Relaxed structures: In2AlGaO6

In In2AlGaO6, one Al atom in 4 was replaced by Cd or Pb. All runs used one cell of 40 atoms, in which the atoms and the lattice relaxed.

In2AlGaO6 (R3), relaxed in r2SCAN+D3(BJ) (VASP):
{"group": "R3", "cell": {"a": 5.194, "c": 13.523}, "sites": [["Al", "3a", 0, 0, 0.1492], ["Ga", "3a", 0, 0, 0.6469], ["In", "3a", 0, 0, 0.3682], ["In", "3a", 0, 0, 0.8662], ["O", "9b", 0.0057, 0.3912, 0.413], ["O", "9b", 0.0211, 0.6225, 0.9101]]}

Cd substituting for Al in In2AlGaO6 (R3), 1 in 4, spin-polarized, relaxed in PBE (Quantum ESPRESSO):
{"group": "R3", "cell": {"a": 10.635, "c": 14.097}, "sites": [["Al", "9b", 0.1657, 0.8309, 0.4821], ["Cd", "3a", 0, 0, 0.1402], ["Ga", "3a", 0, 0, 0.6453], ["Ga", "9b", 0.0049, 0.5064, 0.6401], ["In", "3a", 0, 0, 0.3629], ["In", "3a", 0, 0, 0.8602], ["In", "9b", 0.0073, 0.502, 0.3635], ["In", "9b", 0.1684, 0.3401, 0.1935], ["O", "9b", 0.0009, 0.3142, 0.4217], ["O", "9b", 0.0026, 0.8144, 0.417], ["O", "9b", 0.0287, 0.679, 0.5737], ["O", "9b", 0.0318, 0.1771, 0.5803], ["O", "9b", 0.0329, 0.8334, 0.0738], ["O", "9b", 0.1528, 0.4715, 0.5814], ["O", "9b", 0.1626, 0.1375, 0.7482], ["O", "9b", 0.1659, 0.015, 0.2553]]}

Pb substituting for Al in In2AlGaO6 (R3), 1 in 4, spin-polarized, relaxed in PBE (Quantum ESPRESSO):
{"group": "R3", "cell": {"a": 10.68, "c": 14.181}, "sites": [["Al", "9b", 0.1657, 0.8305, 0.4809], ["Ga", "3a", 0, 0, 0.6465], ["Ga", "9b", 0.0035, 0.5065, 0.6384], ["In", "3a", 0, 0, 0.3674], ["In", "3a", 0, 0, 0.8602], ["In", "9b", 0.0096, 0.5017, 0.3622], ["In", "9b", 0.1711, 0.3452, 0.1925], ["O", "9b", 0.0008, 0.3149, 0.4231], ["O", "9b", 0.0035, 0.8155, 0.4175], ["O", "9b", 0.0283, 0.6791, 0.5733], ["O", "9b", 0.0316, 0.8294, 0.0728], ["O", "9b", 0.0322, 0.1761, 0.5811], ["O", "9b", 0.1533, 0.4724, 0.5827], ["O", "9b", 0.1621, 0.1372, 0.7487], ["O", "9b", 0.1649, 0.0124, 0.2556], ["Pb", "3a", 0, 0, 0.1392]]}

Pb substituting for Al in In2AlGaO6 (R3), 1 in 4, spin-polarized, relaxed in r2SCAN+D3(BJ) (VASP):
{"group": "R3", "cell": {"a": 10.556, "c": 13.882}, "sites": [["Al", "9b", 0.1663, 0.832, 0.4813], ["Ga", "3a", 0, 0, 0.6464], ["Ga", "9b", 0.0015, 0.5042, 0.6418], ["In", "3a", 0, 0, 0.3674], ["In", "3a", 0, 0, 0.8614], ["In", "9b", 0.0101, 0.5026, 0.3632], ["In", "9b", 0.1721, 0.3443, 0.1955], ["O", "9b", 0.0032, 0.8138, 0.4157], ["O", "9b", 0.0213, 0.3532, 0.0878], ["O", "9b", 0.0305, 0.6782, 0.5733], ["O", "9b", 0.0311, 0.8275, 0.0743], ["O", "9b", 0.0342, 0.1762, 0.5789], ["O", "9b", 0.1512, 0.4715, 0.582], ["O", "9b", 0.1629, 0.1345, 0.7468], ["O", "9b", 0.1648, 0.0123, 0.2552], ["Pb", "3a", 0, 0, 0.1375]]}
